Al2ZrTi (P4mm)

This crystal was modelled from Mg2ZrTi (P4mm) by replacing Mg by Al.

Method
Structure relaxed by r2SCAN in our DFT code. Relaxed separately: the hybrid HSE06 (our DFT code).

Computing times, on virtual CPUs of a shared AMD EPYC server
Method | k-points | One run
r2SCAN (our DFT code) | 12×12×4 | 34 s on 1 CPU
r2SCAN+rVV10 (VASP) | 12×12×4 | not given
HSE06 (our DFT code) | 10×10×3 | 39 s on 2 CPUs
PBEsol+DMFT (w2dynamics) | 16×16×6 | not given
One run is the wall time to compute the 4-atom cell from scratch, at fixed geometry with those k-points, plus any analysis of its bands, orbitals and charges, which differs between methods. DMFT's k-points and times are for primitive cells, which can have fewer atoms, and one run covers its bands and all the iterations of its loop.

The cell's proportions changed by 29% as it relaxed. A machine-learned potential finds that this structure, once disturbed, distorts and gains at least 23 meV per atom. The plasma energy is the unscreened one, from the bands' slopes on the Fermi surface, which was sampled on a fine grid of its own, and not on the k-mesh. It is not the plasmon's energy, which is shifted by transitions between bands. Among metals that have been measured, Drude fits to optical data mostly come within 10% of such values for simple and noble metals. They are up to about 40% lower for transition metals and their compounds, and lower still for strongly correlated ones. The mean over directions is a root mean square, and can be far from the value in any one direction: here the values in the basal plane and along c differ by a factor of up to 1.7. The product ρλ of resistivity and mean free path follows from the Fermi surface alone, which was sampled on a fine grid of its own, and not on the k-mesh. It assumes one mean free path λ for all electrons, and gives neither ρ nor λ by itself. The smaller it is, the less resistivity a thin film's or wire's surfaces add. As a guide to real films it is rough: among metals that have been measured, fits to resistivity against thickness match it for some, and are larger for most, at times tenfold. The mean over directions is a harmonic one, and can be far from the value in any one direction: here the values in the basal plane and along c differ by a factor of up to 2.3. HSE06 tends to make a metal's bands too wide and its moments too large, so a GGA is often nearer to measurement.

Structure
data_Al2ZrTi
_symmetry_space_group_name_H-M 'P4mm'
_symmetry_Int_Tables_number 99
_cell_length_a 3.087
_cell_length_b 3.087
_cell_length_c 7.5
_cell_angle_alpha 90
_cell_angle_beta 90
_cell_angle_gamma 90
loop_
_atom_site_label
_atom_site_fract_x
_atom_site_fract_y
_atom_site_fract_z
Al1 0 0 0.0143
Al2 0.5 0.5 0.2352
Ti1 0.5 0.5 0.7906
Zr1 0 0 0.5004

Stability
At 0 K, PBEsol in our DFT code finds no imaginary vibration at the zone centre, though the machine-learned potential PET-OMAD-S finds it unstable, with imaginary vibration in a supercell of 64 atoms (down to 86i cm⁻¹).

Properties
Method | Formation energy (eV/atom) | Volume per atom (Å³) | Drude plasma energy (mean over directions), in eV | Resistivity times mean free path, ρλ (mean over directions), in 10⁻¹⁶ Ω m²
r2SCAN | −0.209 | 17.87 | 4.23 | 11.5
HSE06 | −0.195 | 17.85 | n/a | n/a

It has no band gap in r2SCAN, and the states at the Fermi level are mainly Ti d and Zr d. It has none in HSE06 either. Dynamical mean-field theory (PBEsol+DMFT in w2dynamics; U = 3.7 eV and J = 0.57 eV on Ti d) describes the paramagnet at 600 K. Such results depend on U and J. The paramagnet is a Fermi liquid. It has a mass enhancement of 1.1 and no large unscreened d moment.